Relaxed structures: Ga5Al3P5As3

In Ga5Al3P5As3, one Al atom in 6 (next to 1 As, 1 Ga and 2 P) was replaced by Si or Zn. All runs used one cell of 32 atoms, in which the atoms and the lattice relaxed.

Ga5Al3P5As3 (P1), relaxed in r2SCAN:
32
Lattice="-0.5902 -3.9145 6.755 0.59 -3.9144 -6.755 13.0971 1.9575 0.0061" pbc="T T T"
P 8.095 -1.957 -4.969
Ga 2.483 -3.915 -4.389
Ga 4.937 -3.914 -4.171
P 12.261 -3.914 -3.485
As 1.492 -1.958 -3.288
Al 8.742 -1.957 -2.648
Al 11.324 -1.956 -2.493
As 5.543 -3.914 -1.777
P 7.865 -3.915 -1.571
P 7.865 0 -1.571
Al 2.065 -5.872 -0.886
Al 2.065 -1.958 -0.886
Ga 4.559 -5.871 -0.672
Ga 4.559 -1.957 -0.672
As 11.919 -5.871 -0.095
As 11.919 -1.956 -0.095
P 1.149 -3.915 0.115
P 1.149 -0.001 0.115
Ga 8.471 -3.915 0.757
Ga 8.471 0 0.757
Ga 10.931 -3.914 1.015
Ga 10.931 0.001 1.015
P 5.299 -5.871 1.586
P 5.299 -1.957 1.586
P 7.505 -1.957 1.786
Ga 1.892 -3.915 2.366
Ga 4.347 -3.914 2.584
P 11.671 -3.914 3.27
As 0.902 -1.958 3.467
Al 8.152 -1.958 4.107
Al 10.734 -1.957 4.262
As 4.953 -3.914 4.978

Ga5Al3P5As3 (P1), relaxed in PBEsol:
32
Lattice="-0.5899 -3.9048 6.7379 0.5895 -3.9044 -6.7377 13.0721 1.953 0.0047" pbc="T T T"
P 8.082 -1.952 -4.957
Ga 2.483 -3.905 -4.382
Ga 4.93 -3.904 -4.164
P 12.241 -3.904 -3.478
As 1.497 -1.952 -3.282
Al 8.726 -1.952 -2.642
Al 11.302 -1.951 -2.493
As 5.529 -3.904 -1.773
P 7.852 -3.904 -1.564
P 7.852 0 -1.564
Al 2.062 -5.857 -0.882
Al 2.063 -1.953 -0.882
Ga 4.55 -5.856 -0.668
Ga 4.55 -1.952 -0.668
As 11.888 -5.856 -0.096
As 11.888 -1.951 -0.096
P 1.143 -3.905 0.115
P 1.144 0 0.115
Ga 8.453 -3.904 0.758
Ga 8.454 0 0.757
Ga 10.905 -3.904 1.014
Ga 10.905 0.001 1.014
P 5.287 -5.856 1.582
P 5.287 -1.952 1.582
P 7.492 -1.952 1.781
Ga 1.893 -3.905 2.355
Ga 4.341 -3.904 2.574
P 11.652 -3.904 3.259
As 0.907 -1.953 3.456
Al 8.136 -1.952 4.096
Al 10.712 -1.952 4.245
As 4.939 -3.904 4.965

Si substituting for Al (next to 1 As, 1 Ga and 2 P) in Ga5Al3P5As3 (P1), 1 in 6, relaxed in r2SCAN:
32
Lattice="-0.5764 -3.9194 6.7446 0.5861 -3.8969 -6.7307 13.052 1.9378 0.0161" pbc="T T T"
P 8.084 -1.949 -4.941
Ga 2.5 -3.933 -4.356
Ga 4.927 -3.897 -4.153
P 12.201 -3.916 -3.459
As 1.499 -1.942 -3.263
Al 8.711 -1.959 -2.622
Al 11.276 -1.96 -2.475
As 5.5 -3.924 -1.76
P 7.821 -0.017 -1.552
P 7.832 -3.906 -1.544
Al 2.086 -5.869 -0.873
Si 2.063 -1.961 -0.883
Ga 4.517 -1.963 -0.666
Ga 4.539 -5.869 -0.633
As 11.897 -5.902 -0.088
As 11.9 -1.946 -0.093
P 1.19 -3.867 0.111
P 1.182 -0.052 0.103
Ga 8.479 -3.915 0.767
Ga 8.44 -0.011 0.762
Ga 10.951 -3.922 1.023
Ga 10.881 -0.018 1.022
P 5.301 -5.868 1.603
P 5.259 -1.967 1.591
P 7.478 -1.968 1.781
Ga 1.918 -3.88 2.376
Ga 4.34 -3.924 2.587
P 11.634 -3.925 3.292
As 0.888 -1.96 3.475
Al 8.104 -1.974 4.109
Al 10.678 -1.973 4.26
As 4.911 -3.919 4.978

Si substituting for Al (next to 1 As, 1 Ga and 2 P) in Ga5Al3P5As3 (P1), 1 in 6, relaxed in PBEsol:
32
Lattice="-0.5716 -3.9128 6.7233 0.5814 -3.892 -6.7104 13.0205 1.9346 0.0228" pbc="T T T"
P 8.068 -1.946 -4.922
Ga 2.497 -3.934 -4.347
Ga 4.92 -3.893 -4.142
P 12.171 -3.91 -3.445
As 1.503 -1.943 -3.257
Al 8.688 -1.957 -2.608
Al 11.247 -1.955 -2.469
As 5.482 -3.918 -1.751
P 7.815 -3.9 -1.53
P 7.799 -0.018 -1.538
Al 2.076 -5.861 -0.864
Si 2.057 -1.959 -0.879
Ga 4.5 -1.96 -0.658
Ga 4.526 -5.859 -0.625
As 11.861 -5.894 -0.086
As 11.867 -1.94 -0.089
P 1.184 -3.86 0.11
P 1.173 -0.055 0.103
Ga 8.464 -3.909 0.774
Ga 8.418 -0.012 0.768
Ga 10.931 -3.916 1.025
Ga 10.851 -0.017 1.025
P 5.29 -5.858 1.601
P 5.249 -1.964 1.589
P 7.465 -1.966 1.778
Ga 1.92 -3.873 2.368
Ga 4.336 -3.919 2.579
P 11.611 -3.916 3.286
As 0.893 -1.958 3.465
Al 8.081 -1.971 4.102
Al 10.65 -1.969 4.244
As 4.894 -3.912 4.967

Zn substituting for Al (next to 1 As, 1 Ga and 2 P) in Ga5Al3P5As3 (P1), 1 in 6, relaxed in r2SCAN:
32
Lattice="-0.6064 -3.8828 6.7671 0.606 -3.8824 -6.7668 13.1249 1.9421 -0.0226" pbc="T T T"
P 8.113 -1.942 -4.986
Ga 2.48 -3.853 -4.419
Ga 4.938 -3.888 -4.194
P 12.318 -3.882 -3.523
As 1.509 -1.94 -3.24
Al 8.777 -1.941 -2.673
Al 11.359 -1.936 -2.521
As 5.567 -3.873 -1.809
P 7.881 -3.884 -1.581
P 7.884 0.003 -1.581
Al 2.054 -5.823 -0.877
Zn 2.089 -1.941 -0.862
Ga 4.553 -5.825 -0.689
Ga 4.5 -1.941 -0.682
As 11.971 -5.815 -0.12
As 11.971 -1.949 -0.121
P 1.149 -3.865 0.109
P 1.15 -0.016 0.109
Ga 8.483 -3.881 0.742
Ga 8.494 0 0.742
Ga 10.936 -3.883 0.999
Ga 10.954 0 0.993
P 5.308 -5.825 1.561
P 5.313 -1.941 1.554
P 7.511 -1.939 1.786
Ga 1.876 -3.911 2.347
Ga 4.333 -3.877 2.572
P 11.721 -3.882 3.238
As 0.906 -1.941 3.471
Al 8.174 -1.94 4.096
Al 10.758 -1.946 4.247
As 4.963 -3.894 4.958

Zn substituting for Al (next to 1 As, 1 Ga and 2 P) in Ga5Al3P5As3 (P1), 1 in 6, relaxed in PBEsol:
32
Lattice="-0.6065 -3.8691 6.7475 0.6058 -3.8686 -6.7473 13.1083 1.9357 -0.0239" pbc="T T T"
P 8.103 -1.935 -4.969
Ga 2.482 -3.837 -4.413
Ga 4.933 -3.874 -4.189
P 12.31 -3.866 -3.516
As 1.518 -1.934 -3.225
Al 8.768 -1.934 -2.662
Al 11.344 -1.928 -2.521
As 5.557 -3.855 -1.807
P 7.87 -3.87 -1.568
P 7.873 0.003 -1.569
Al 2.052 -5.804 -0.87
Zn 2.074 -1.936 -0.861
Ga 4.547 -5.804 -0.691
Ga 4.478 -1.933 -0.682
As 11.951 -5.792 -0.121
As 11.951 -1.942 -0.123
P 1.147 -3.846 0.105
P 1.149 -0.025 0.104
Ga 8.472 -3.867 0.748
Ga 8.483 0 0.747
Ga 10.919 -3.867 1
Ga 10.936 0.002 0.991
P 5.305 -1.934 1.544
P 5.301 -5.804 1.552
P 7.5 -1.932 1.783
Ga 1.878 -3.901 2.334
Ga 4.328 -3.863 2.557
P 11.714 -3.867 3.227
As 0.915 -1.935 3.459
Al 8.165 -1.933 4.087
Al 10.743 -1.937 4.229
As 4.954 -3.883 4.94
